Relaxed structures: Al2PAs

In Al2PAs, every Al atom was replaced by Ga or In. Each began in the structure of Al2PAs, and the atoms and the lattice relaxed within its symmetry.

In2PAs (P-4m2), relaxed in PBE (VASP):
{"group": "P-4m2", "cell": {"a": 4.297, "c": 12.146}, "sites": [["As", "2g", 0, 0.5, 0.1295], ["In", "1a", 0, 0, 0], ["In", "1d", 0, 0, 0.5], ["In", "2f", 0.5, 0.5, 0.2591], ["P", "2g", 0, 0.5, 0.6204]]}

Ga2PAs (P-4m2), held on the lattice of Al2PAs, relaxed in PBE (VASP):
{"group": "P-4m2", "cell": {"a": 3.975, "c": 11.221}, "sites": [["As", "2g", 0, 0.5, 0.1297], ["Ga", "1a", 0, 0, 0], ["Ga", "1d", 0, 0, 0.5], ["Ga", "2f", 0.5, 0.5, 0.2596], ["P", "2g", 0, 0.5, 0.6203]]}
